Ag3In3AuSb (Pmm2)

Ag3In3AuSb was built from Ag3In3SnSb (Pmm2; itself made from Ag3Sn by substitution) by replacing Sn by Au.

How was it computed?
VASP relaxed the cell in PBEsol, with PBE PAW potentials (Ag, In_d, Sb, Au), a 450 eV cutoff, Gaussian smearing of 0.1 eV. A copy was also relaxed with the machine-learned potential PET-OMAD-S.

Computing times, on virtual CPUs of a shared Intel Xeon (Granite Rapids) server
Method | k-points | One run
PBEsol (VASP) | 8×6×5 | not given
r2SCAN (our DFT code) | 8×6×5 | 3.6 min on 2 CPUs
PET-OMAD-S | n/a | under 1 s on 1 CPU
One run is the wall time to compute the 8-atom cell from scratch, at fixed geometry with those k-points, plus any analysis of its bands, orbitals and charges, which differs between methods.

An atom moved by 0.9 Å as the cell relaxed, so its bonds may not be those that it was built with. The cell's proportions changed by 135% as it relaxed. A machine-learned potential finds that this structure, once disturbed, distorts and gains at least 9 meV per atom. The density of states is a broadened average over interpolated bands, and can be 20% or more from the value at the Fermi level itself. In a related crystal, the density of states at E_F still moved on a denser k-mesh. A review of the runs doubts the density of states, as the k-mesh, or the interpolation on it, may be too coarse.

Where are the atoms?
data_Ag3In3AuSb
_symmetry_space_group_name_H-M 'Pmm2'
_symmetry_Int_Tables_number 25
_cell_length_a 4.265
_cell_length_b 8.886
_cell_length_c 4.446
_cell_angle_alpha 90
_cell_angle_beta 90
_cell_angle_gamma 90
loop_
_atom_site_label
_atom_site_fract_x
_atom_site_fract_y
_atom_site_fract_z
Ag1 0.5 0 0.7795
Ag2 0 0.2106 0.8147
In1 0 0.5 0.1124
In2 0.5 0.2125 0.2737
Au1 0 0 0.321
Sb1 0.5 0.5 0.6101

What does the calculation predict?
Formation energy (eV/atom): PBEsol gives −0.013, PET-OMAD-S gives −0.011
Volume per atom (Å³): PBEsol gives 21.06, PET-OMAD-S gives 20.98
Density of states at E_F (states/eV per atom): PBEsol gives 0.32

It has no band gap in PBEsol.

What is known of its stability?
At 0 K, PET-OMAD-S finds it unstable, with imaginary vibration at the zone centre (down to 33i cm⁻¹).